Relaxed structures: Ti4CN

In Ti4CN, one Ti atom in 16 (next to 2 C and 1 N) was replaced by Mo, Sn or W. All runs used one cell of 24 atoms, in which the atoms and the lattice relaxed.

Ti4CN (Cmmm), relaxed in PBEsol (VASP):
{"group": "Cmmm", "cell": {"a": 6.985, "b": 6.988, "c": 3.057}, "sites": [["C", "2a", 0, 0, 0], ["N", "2c", 0, 0.5, 0.5], ["Ti", "4g", 0.2009, 0.5, 0], ["Ti", "4j", 0, 0.2041, 0.5]]}

Mo substituting for Ti (next to 2 C and 1 N) in Ti4CN (Cmmm), 1 in 16, relaxed in PBEsol (VASP):
{"group": "Imm2", "cell": {"a": 6.988, "b": 12.194, "c": 6.981}, "sites": [["C", "4d", 0, 0.1253, 0.9995], ["C", "4d", 0, 0.3753, 0.9993], ["Mo", "2b", 0, 0.5, 0.203], ["N", "2a", 0, 0, 0.4999], ["N", "2b", 0, 0.5, 0.5019], ["N", "4d", 0, 0.2498, 0.5013], ["Ti", "2a", 0, 0, 0.2041], ["Ti", "2a", 0, 0, 0.7961], ["Ti", "2b", 0, 0.5, 0.7939], ["Ti", "4d", 0, 0.25, 0.205], ["Ti", "4d", 0, 0.2517, 0.7971], ["Ti", "8e", 0.2008, 0.1245, 0.5018], ["Ti", "8e", 0.2014, 0.3746, 0.4974]]}

Sn substituting for Ti (next to 2 C and 1 N) in Ti4CN (Cmmm), 1 in 16, relaxed in PBEsol (VASP):
24
Lattice="-0.0816 6.9436 0 -7.1518 0.0845 0 3.6167 -3.514 6.1156" pbc="T T T"
Ti -3.52 1.441 0.016
Ti -0.103 2.083 0.015
C -3.635 3.526 0.025
Ti -3.786 5.609 0.026
Sn -1.498 -0.166 1.544
N -3.848 0.107 1.544
Ti -5.797 0.166 1.544
Ti -5.106 3.478 1.544
N -0.083 3.487 1.544
Ti -2.183 3.636 1.544
Ti -3.704 -1.335 3.062
Ti -3.52 1.441 3.071
Ti -0.103 2.083 3.073
C -3.635 3.526 3.062
Ti 0.071 4.841 3.101
C 0.121 -0.004 3.167
Ti -2.146 3.588 4.521
Ti -1.467 -0.06 4.613
N -3.572 0.037 4.589
Ti 2.068 3.37 4.59
N -0.037 3.466 4.614
Ti 1.471 0.074 4.682
C -3.496 3.51 6.036
Ti -3.464 1.412 6.102

W substituting for Ti (next to 2 C and 1 N) in Ti4CN (Cmmm), 1 in 16, relaxed in PBEsol (VASP):
{"group": "Imm2", "cell": {"a": 6.988, "b": 12.194, "c": 6.982}, "sites": [["C", "4d", 0, 0.1254, 0.0005], ["C", "4d", 0, 0.3756, 0.0008], ["N", "2a", 0, 0, 0.5006], ["N", "2b", 0, 0.5, 0.499], ["N", "4d", 0, 0.2495, 0.4983], ["Ti", "2a", 0, 0, 0.2042], ["Ti", "2a", 0, 0, 0.7961], ["Ti", "2b", 0, 0.5, 0.2073], ["Ti", "4d", 0, 0.2503, 0.7946], ["Ti", "4d", 0, 0.252, 0.2027], ["Ti", "8e", 0.2007, 0.1243, 0.4979], ["Ti", "8e", 0.2016, 0.3743, 0.5026], ["W", "2b", 0, 0.5, 0.7973]]}
